Relaxed structures: In5N2As2Sb

Films of In5N2As2Sb with (010) faces were cut to different thicknesses. Each has the bulk's composition, and bare surfaces. Indices refer to the conventional cell of the ordered crystal (Cm). The in-plane lattice was held at the bulk's, and all atoms relaxed.

In5N2As2Sb (Cm), relaxed in r2SCAN+rVV10:
{"group": "Cm", "cell": {"a": 13.327, "b": 4.023, "c": 9.969, "beta": 120.33}, "sites": [["As", "2a", 0.2259, 0, 0.8491], ["As", "2a", 0.4072, 0, 0.6056], ["In", "2a", 0.1207, 0.5, 0.6689], ["In", "2a", 0.1889, 0, 0.0863], ["In", "2a", 0.3111, 0.5, 0.4184], ["In", "2a", 0.4353, 0, 0.8874], ["In", "2a", 0.4431, 0.5, 0.1774], ["N", "2a", 0.0025, 0, 0.0032], ["N", "2a", 0.2791, 0.5, 0.1822], ["Sb", "2a", 0.0863, 0.5, 0.3714]]}

The (010) surface of In5N2As2Sb (Cm), 4.0 Å film, relaxed in r2SCAN:
20
Lattice="12.0089 0.0542 0 -2.7647 9.6144 0 0 0 14.9902" pbc="T T F"
As 10.144 2.898 5.556
Sb -0.094 6.953 5.594
As 5.711 8.406 6.135
In 10.404 0.526 6.621
In -0.069 4.383 6.7
In 9.564 7.377 7.082
In 6.217 6.094 7.277
N 3.637 0.985 7.433
In 8.643 3.765 7.502
N 4.766 4.606 7.521
In 1.256 8.545 7.488
N -2.62 9.386 7.47
N 8.259 5.82 7.557
In 1.595 1.26 7.713
In 4.941 2.543 7.908
In 4.553 9.217 8.29
In 3.017 5.306 8.369
As 1.088 3.572 8.855
Sb 7.293 2.173 9.396
As 2.757 7.678 9.434

The (010) surface of In5N2As2Sb (Cm), 4.0 Å film, relaxed in PBEsol:
20
Lattice="12.0738 -0.001 0 -2.8238 9.6035 0 0 0 14.9902" pbc="T T F"
As 10.217 2.85 5.587
Sb -0.145 6.923 5.652
As 5.743 8.342 6.096
In 10.462 0.48 6.653
In -0.096 4.375 6.787
In 9.568 7.321 7.09
In 6.223 6.05 7.28
N 3.635 0.969 7.428
In 8.659 3.723 7.476
N 4.763 4.576 7.502
In 1.21 8.525 7.514
N -2.685 9.378 7.488
N 8.26 5.77 7.563
In 1.598 1.249 7.71
In 4.943 2.52 7.9
In 4.529 9.177 8.203
In 3.014 5.282 8.337
As 1.118 3.541 8.894
Sb 7.303 2.121 9.338
As 2.768 7.652 9.403

The (010) surface of In5N2As2Sb (Cm), 6.0 Å film, relaxed in r2SCAN:
30
Lattice="12.0089 0.0542 0 -2.7647 9.6144 0 0 0 16.9804" pbc="T T F"
Sb -1.114 7.065 5.855
As 9.964 2.846 6.073
As 6.216 8.331 6.072
In -0.224 4.526 6.59
N 3.253 1.118 6.736
In 0.979 8.71 6.696
In 10.792 0.465 6.842
In 4.74 2.591 6.803
N 4.847 4.682 6.766
In 6.585 5.866 6.87
In 1.937 1.249 8.49
Sb 6.905 1.836 8.49
In 8.985 3.68 8.49
As 1.437 3.831 8.49
In 3.649 5.254 8.49
N 8.083 5.707 8.49
In 9.666 7.336 8.49
As 2.74 7.745 8.49
In 5.138 8.84 8.49
N -2.643 9.555 8.49
In 10.792 0.465 10.138
In 6.585 5.866 10.11
N 3.253 1.118 10.244
In 4.74 2.591 10.177
N 4.847 4.682 10.215
In 0.979 8.71 10.284
In -0.224 4.526 10.391
As 9.964 2.846 10.907
As 6.216 8.331 10.909
Sb -1.114 7.065 11.125

The (010) surface of In5N2As2Sb (Cm), 6.0 Å film, relaxed in PBEsol:
30
Lattice="12.0738 -0.001 0 -2.8238 9.6035 0 0 0 16.9804" pbc="T T F"
Sb -1.154 7.046 5.887
As 9.982 2.788 6.091
As 6.216 8.283 6.072
In -0.268 4.515 6.635
N 3.264 1.096 6.735
In 0.941 8.678 6.734
In 4.757 2.559 6.835
N 4.849 4.649 6.762
In 10.843 0.422 6.865
In 6.591 5.825 6.889
In 1.947 1.23 8.49
Sb 6.944 1.794 8.49
In 9.017 3.646 8.49
As 1.437 3.81 8.49
In 3.656 5.227 8.49
N 8.1 5.663 8.49
In 9.683 7.28 8.49
As 2.75 7.726 8.49
In 5.165 8.797 8.49
N -2.696 9.545 8.49
In 10.843 0.422 10.115
In 4.757 2.559 10.146
In 6.591 5.825 10.091
N 3.264 1.096 10.246
N 4.849 4.649 10.219
In 0.941 8.678 10.246
In -0.268 4.515 10.345
As 9.982 2.788 10.889
As 6.216 8.283 10.908
Sb -1.154 7.046 11.094

The (010) surface of In5N2As2Sb (Cm), 8.0 Å film, relaxed in r2SCAN:
40
Lattice="12.0089 0.0542 0 -2.7647 9.6144 0 0 0 18.9705" pbc="T T F"
Sb -1.119 6.932 5.726
As 6.358 8.403 5.924
As 9.976 2.876 6.127
In 0.894 8.619 6.653
N 3.248 1.038 6.802
In -0.182 4.5 6.768
In 4.62 2.621 6.879
N 4.775 4.722 6.853
In 10.789 0.543 7.012
In 6.447 5.985 6.958
In 4.914 9.038 8.038
In 9.58 7.338 8.291
In 8.861 3.816 8.401
As 2.702 7.721 8.352
Sb 6.757 1.992 8.497
In 3.599 5.233 8.546
N 7.947 5.809 8.526
In 2.032 1.099 8.57
As 1.485 3.684 8.595
N -2.623 9.524 8.565
In 10.986 0.453 10.424
N 3.325 0.974 10.444
N 4.764 4.744 10.405
In 6.654 5.933 10.4
As 6.107 8.519 10.376
Sb -0.63 6.772 10.474
As 10.089 2.941 10.619
In 1.474 8.596 10.569
In 4.958 2.503 10.68
In 0.292 4.204 10.932
In 1.825 1.15 12.013
In 3.402 5.323 11.958
In 9.242 7.456 12.092
N -2.612 9.503 12.117
N 7.87 5.873 12.169
In 4.44 9.334 12.202
In 8.281 3.839 12.317
As 2.59 7.656 12.843
As 1.736 3.569 13.047
Sb 6.268 2.152 13.245

The (010) surface of In5N2As2Sb (Cm), 8.0 Å film, relaxed in PBEsol:
40
Lattice="12.0738 -0.001 0 -2.8238 9.6035 0 0 0 18.9705" pbc="T T F"
Sb -1.172 6.916 5.774
As 6.374 8.343 5.924
As 9.999 2.819 6.172
In 0.848 8.59 6.699
N 3.262 1.024 6.814
In -0.235 4.502 6.843
In 4.66 2.58 6.934
N 4.783 4.682 6.862
In 6.456 5.94 6.997
In 10.83 0.492 7.057
In 4.914 8.992 8.015
In 9.588 7.285 8.31
As 2.693 7.692 8.344
In 8.898 3.785 8.433
Sb 6.81 1.947 8.522
In 3.595 5.202 8.54
N 7.964 5.762 8.547
In 2.03 1.089 8.567
As 1.471 3.67 8.621
N -2.681 9.514 8.582
As 6.096 8.471 10.349
In 11.044 0.4 10.431
N 3.339 0.961 10.424
N 4.768 4.711 10.389
In 6.655 5.891 10.404
Sb -0.639 6.749 10.448
In 1.45 8.587 10.538
As 10.142 2.89 10.626
In 4.964 2.483 10.66
In 0.289 4.19 10.955
In 3.381 5.295 11.914
In 1.831 1.139 11.974
In 9.285 7.382 12.037
In 4.39 9.303 12.128
N -2.666 9.484 12.108
N 7.887 5.825 12.157
In 8.296 3.788 12.272
As 2.55 7.622 12.798
As 1.749 3.541 13.046
Sb 6.277 2.114 13.197

The (010) surface of In5N2As2Sb (Cm), 8.0 Å film, relaxed in r2SCAN+rVV10:
40
Lattice="11.9501 0.0566 0 -2.7491 9.582 0 0 0 18.9705" pbc="T T F"
Sb -1.131 6.907 5.732
As 6.341 8.376 5.915
As 9.925 2.872 6.133
In 0.883 8.585 6.655
N 3.223 1.035 6.799
In -0.18 4.491 6.786
N 4.749 4.71 6.848
In 4.596 2.612 6.883
In 10.74 0.547 7.018
In 6.422 5.966 6.956
In 4.899 9.01 8.026
In 9.533 7.316 8.297
As 2.691 7.697 8.348
In 8.827 3.807 8.409
Sb 6.729 1.986 8.504
In 3.583 5.218 8.546
N 7.91 5.792 8.532
In 2.024 1.091 8.575
As 1.478 3.669 8.608
N -2.607 9.49 8.573
In 10.932 0.455 10.424
N 3.309 0.972 10.439
N 4.743 4.727 10.397
In 6.624 5.91 10.395
As 6.079 8.488 10.363
Sb -0.621 6.749 10.467
As 10.041 2.934 10.623
In 1.478 8.569 10.562
In 4.932 2.497 10.674
In 0.299 4.191 10.945
In 1.822 1.146 12.014
In 3.39 5.31 11.952
In 9.197 7.432 12.087
N -2.601 9.473 12.123
N 7.824 5.854 12.172
In 4.421 9.311 12.184
In 8.233 3.822 12.316
As 2.575 7.635 12.838
As 1.741 3.557 13.055
Sb 6.219 2.144 13.238
